Crystal record: SrMn2B2O7 (R32)

The starting structure is that of BaAl2B2O7 (R32), with Al replaced by Mn, and Ba replaced by Sr.

VASP relaxed the atoms and the lattice in PBE+U, with PBE PAW potentials (B, O, Mn_pv, Sr_sv), a 520 eV cutoff, Gaussian smearing of 0.05 eV, U = 3.9 eV on Mn d and 5×5×5 k-points along the computed cell's own vectors. r2SCAN was run once at that geometry, with no U, from the same starting spins. The spins are collinear and spin–orbit coupling is left out, so no moment has an orbital part. An atom's moment is the part within a sphere round it, so the atoms' moments needn't add up to the cell's. In a test, such moments on V to Ni lay typically 0.2 to 0.4 μB from measured ordered moments. In a test, a search of spin orders like the one below ended with antiparallel spins for three in four known antiferromagnets, and with parallel ones for seven in eight ferromagnets.

Computing times, on virtual CPUs of a shared server
Method | k-points | Work | Runs | Total CPU time
PBE+U (VASP) | 5×5×5 | 1 cell of 12 atoms, relaxed | 7 | 4.6 h
r2SCAN (VASP) | 5×5×5 | 1 cell of 12 atoms, fixed geometry | 1 | 12 min
A total includes any relaxation, mostly from another method's geometry, and further runs for band edges, spin states, other properties or references, whose cells and meshes can differ.

A machine-learned potential finds that the relaxed structure, once disturbed, distorts and gains about 22 meV per atom or more. In a metal, r2SCAN tends to overstate moments. The PBE+U formation energy is against the pure elements, each relaxed by the same method but with no U on Mn. It includes the fitted corrections of Wang et al. (2021) that the Materials Project uses: −0.687 eV for each O and −1.668 eV for each Mn. In a test on known compounds, such values lay typically 0.05 eV per atom from measured enthalpies, and over 0.18 in one case of ten. It doesn't show whether the crystal is stable against other compounds.

Net spin moment of the 12-atom cell: PBE+U gives 8.00 μB, r2SCAN gives 8.00 μB
Formation energy: PBE+U gives −2.513 eV/atom
Volume: PBE+U gives 15.96 Å³ per atom

In PBE+U the state given has parallel spins, and no gap or one of under 0.1 eV. Its spins started with sizes of 5 μB on Mn. The crystal was first relaxed from a start with parallel spins, and two other patterns of signs were then tried at that geometry. The first state is the one given. The nearest other had antiparallel spins that cancel, and lay 1 meV per atom of Mn above it. So small a difference leaves the true order open. The relaxation kept the symmetry of the atoms and their starting spins. Any distortions of under 0.02 Å were then averaged out.

The crystal is trigonal, R32 (No. 155, hexagonal axes), with a = 5.116 Å, c = 25.356 Å. These and the sites are of the conventional cell, and the computed one has 12 atoms.

Element | Site | Position | Spin moment in PBE+U (μB) | Spin moment in r2SCAN (μB)
B | 6c | 0, 0, 0.2677 | 0.02 | 0.02
O | 18f | 0.6443, 0.0524, 0.0641 | −0.03 | 0.02
O | 3b | 0, 0, 1/2 | −0.27 | −0.17
Mn | 6c | 0, 0, 0.4286 | 4.06 | 3.82
Sr | 3a | 0, 0, 0 | 0.00 | 0.00